Crystal record: NaSbTe2 (C2/c)

This crystal was modelled from NaSbS2 (P-1) by replacing S by Te.

The geometry is from PBEsol (VASP, 520 eV cutoff) under symmetry constraints. Single-point runs followed with TASK (GPAW). Values from the machine-learned potential MACE-MPA-0 and the hybrid HSE06 (VASP) follow a separate relaxation.

Computing times, on virtual CPUs of a shared Intel Xeon server
Method | k-points | One run
PBEsol (VASP) | 5×5×4 | not given
r2SCAN (GPAW) | 5×5×4 | 21 min on 8 CPUs
TASK (GPAW) | 5×5×4 | 14 min on 8 CPUs
HSE06 (VASP) | 3×3×3 | not given
MACE-MPA-0 | n/a | under 1 s on 1 CPU
One run is the wall time to compute the 8-atom cell from scratch, at fixed geometry with those k-points, plus any analysis of its bands, orbitals and charges, which differs between methods. Semilocal runs correct the energies, forces and stresses of HSE06 (VASP) for a coarse k-mesh, and a single run's time leaves them out.

Spin-orbit coupling is left out of the properties listed below, though the crystal holds Sb and Te. TASK is a meta-GGA for band gaps, whose exchange depends strongly on the kinetic energy density, with LDA correlation. A review of the runs doubts the band gap from r2SCAN (GPAW) and TASK (GPAW), as the result may owe much to the strain of another method's geometry.

{"space_group": "C2/c (No. 15)", "abc_angstrom": [8.641, 8.882, 7.674], "angles": [90, 123.18, 90], "sites": [["Na", "4e", 0, 0.1406, 0.25], ["Te", "8f", 0.2425, 0.3899, 0.2296], ["Sb", "4e", 0, 0.6023, 0.25]]}

Na has 6 Te at 3.09 to 3.35 Å; Sb has 6 Te at 2.89 to 3.33 Å.

At 0 K, PBEsol finds no imaginary vibration at the zone centre.

Band gap (eV): PBEsol gives 0.00, TASK gives 0.19
Formation energy (eV/atom): PBEsol gives −0.418, MACE-MPA-0 gives −0.475, HSE06 gives −0.508
Volume per atom (Å³): PBEsol gives 30.81, MACE-MPA-0 gives 34.30, HSE06 gives 33.28
Bulk modulus (GPa): PBEsol gives 21, MACE-MPA-0 gives 15
Shear modulus (GPa): PBEsol gives 12, MACE-MPA-0 gives 9
Debye temperature from elasticity (K): PBEsol gives 160, MACE-MPA-0 gives 141
Highest TO phonon at Γ (cm⁻¹): PBEsol gives 181, MACE-MPA-0 gives 136

It has no band gap in PBEsol.

A sample of this composition has been made, with a cell that fits Fm-3m (Eisenmann et al., 1979).